Relaxed structures: PdHg

Biaxial strain was applied to PdHg in the (001) plane. Positive strain is tensile. The atoms and the rest of the lattice relaxed, so that the only stress is the imposed one.

PdHg (P4/mmm), relaxed in PBE (VASP):
{"group": "P4/mmm", "cell": {"a": 3.084, "c": 3.814}, "sites": [["Hg", "1a", 0, 0, 0], ["Pd", "1d", 0.5, 0.5, 0.5]]}

PdHg (P4/mmm), relaxed in WC (ABINIT):
{"group": "P4/mmm", "cell": {"a": 3.029, "c": 3.739}, "sites": [["Hg", "1a", 0, 0, 0], ["Pd", "1d", 0.5, 0.5, 0.5]]}

PdHg (P4/mmm), relaxed in AM05 (SIESTA):
{"group": "P4/mmm", "cell": {"a": 2.998, "c": 3.773}, "sites": [["Hg", "1a", 0, 0, 0], ["Pd", "1d", 0.5, 0.5, 0.5]]}

PdHg (P4/mmm), +1.5% biaxial strain in the (001) plane, relaxed in PBE (VASP):
{"group": "P4/mmm", "cell": {"a": 3.13, "c": 3.732}, "sites": [["Hg", "1a", 0, 0, 0], ["Pd", "1d", 0.5, 0.5, 0.5]]}

PdHg (P4/mmm), +1.5% biaxial strain in the (001) plane, relaxed in WC (ABINIT):
{"group": "P4/mmm", "cell": {"a": 3.074, "c": 3.65}, "sites": [["Hg", "1a", 0, 0, 0], ["Pd", "1d", 0.5, 0.5, 0.5]]}

PdHg (P4/mmm), +1.5% biaxial strain in the (001) plane, relaxed in AM05 (SIESTA):
{"group": "P4/mmm", "cell": {"a": 3.044, "c": 3.693}, "sites": [["Hg", "1a", 0, 0, 0], ["Pd", "1d", 0.5, 0.5, 0.5]]}

PdHg (P4/mmm), +3% biaxial strain in the (001) plane, relaxed in PBE (VASP):
{"group": "P4/mmm", "cell": {"a": 3.176, "c": 3.624}, "sites": [["Hg", "1a", 0, 0, 0], ["Pd", "1d", 0.5, 0.5, 0.5]]}

PdHg (P4/mmm), +3% biaxial strain in the (001) plane, relaxed in WC (ABINIT):
{"group": "P4/mmm", "cell": {"a": 3.12, "c": 3.549}, "sites": [["Hg", "1a", 0, 0, 0], ["Pd", "1d", 0.5, 0.5, 0.5]]}

PdHg (P4/mmm), +3% biaxial strain in the (001) plane, relaxed in AM05 (SIESTA):
{"group": "P4/mmm", "cell": {"a": 3.089, "c": 3.599}, "sites": [["Hg", "1a", 0, 0, 0], ["Pd", "1d", 0.5, 0.5, 0.5]]}

PdHg (P4/mmm), +4.5% biaxial strain in the (001) plane, relaxed in PBE (VASP):
{"group": "P4/mmm", "cell": {"a": 3.223, "c": 3.514}, "sites": [["Hg", "1a", 0, 0, 0], ["Pd", "1d", 0.5, 0.5, 0.5]]}

PdHg (P4/mmm), +4.5% biaxial strain in the (001) plane, relaxed in WC (ABINIT):
{"group": "P4/mmm", "cell": {"a": 3.165, "c": 3.446}, "sites": [["Hg", "1a", 0, 0, 0], ["Pd", "1d", 0.5, 0.5, 0.5]]}

PdHg (P4/mmm), +4.5% biaxial strain in the (001) plane, relaxed in r2SCAN (VASP):
{"group": "P4/mmm", "cell": {"a": 3.196, "c": 3.483}, "sites": [["Hg", "1a", 0, 0, 0], ["Pd", "1d", 0.5, 0.5, 0.5]]}

PdHg (P4/mmm), +4.5% biaxial strain in the (001) plane, relaxed in AM05 (SIESTA):
{"group": "P4/mmm", "cell": {"a": 3.134, "c": 3.487}, "sites": [["Hg", "1a", 0, 0, 0], ["Pd", "1d", 0.5, 0.5, 0.5]]}

PdHg (P4/mmm), +4.5% biaxial strain in the (001) plane, other dimensions held, relaxed in PBE (VASP):
{"group": "P4/mmm", "cell": {"a": 3.223, "c": 3.814}, "sites": [["Hg", "1a", 0, 0, 0], ["Pd", "1d", 0.5, 0.5, 0.5]]}

PdHg (P4/mmm), +4.5% biaxial strain in the (001) plane, other dimensions held, relaxed in WC (ABINIT):
{"group": "P4/mmm", "cell": {"a": 3.165, "c": 3.739}, "sites": [["Hg", "1a", 0, 0, 0], ["Pd", "1d", 0.5, 0.5, 0.5]]}

PdHg (P4/mmm), +4.5% biaxial strain in the (001) plane, other dimensions held, relaxed in AM05 (SIESTA):
{"group": "P4/mmm", "cell": {"a": 3.134, "c": 3.773}, "sites": [["Hg", "1a", 0, 0, 0], ["Pd", "1d", 0.5, 0.5, 0.5]]}
